Orthorhombic HfNb2VO8 from first principles

The starting structure is that of VO2 (P4_2/mnm), with 1/2 of the V replaced by Nb and 1/4 of the V replaced by Hf in one ordered arrangement.

PBEsol: plane-wave DFT (Quantum ESPRESSO), gave the structure
SevenNet-l3i5: machine-learned potential, relaxed for itself
r2SCAN: meta-GGA DFT (VASP), at the PBEsol geometry

Computing times, on virtual CPUs of a shared server
Method | k-points | One run
PBEsol (Quantum ESPRESSO) | 7×7×5 | 3.9 min on 16 CPUs
r2SCAN (VASP) | 7×7×5 | not given
SevenNet-l3i5 | n/a | under 1 s on 1 CPU
One run is the wall time to compute the 12-atom cell from scratch, at fixed geometry with those k-points, plus any analysis of its bands, orbitals and charges, which differs between methods.

The density of states is a broadened average over interpolated bands, and can be 20% or more from the value at the Fermi level itself. PBEsol often misses the gap of magnetic compounds like this one. The spins were started parallel, and another order may lie lower. The k-mesh alone can make changes of about 3% in the density of states, so its trend here is hardly resolved. A review of the runs doubts the density of states, as the average over energy may be far from the value at the Fermi level itself, and can even change the other way.

data_HfNb2VO8
_symmetry_space_group_name_H-M 'Cmmm'
_symmetry_Int_Tables_number 65
_cell_length_a 6.66
_cell_length_b 6.756
_cell_length_c 6.076
_cell_angle_alpha 90
_cell_angle_beta 90
_cell_angle_gamma 90
loop_
_atom_site_label
_atom_site_fract_x
_atom_site_fract_y
_atom_site_fract_z
O1 0 0.3062 0
O2 0.2015 0 0.2591
O3 0 0.2955 0.5
V1 0 0 0.5
Nb1 0 0.5 0.2599
Hf1 0 0 0

Method | Formation energy (eV/atom) | Spin moment per atom (μB) | Volume per atom (Å³) | Density of states within 0.4 eV of E_F (states/eV per atom)
PBEsol | −2.824 | 0.23 | 11.39 | 0.40
SevenNet-l3i5 | n/a | n/a | 12.20 | n/a
r2SCAN | n/a | 0.25 | n/a | 0.20

It has no band gap in PBEsol, and the states at the Fermi level are mainly V d and Nb d.

At 0 K, SevenNet-l3i5 finds it unstable, with imaginary vibration at the zone centre (down to 80i cm⁻¹).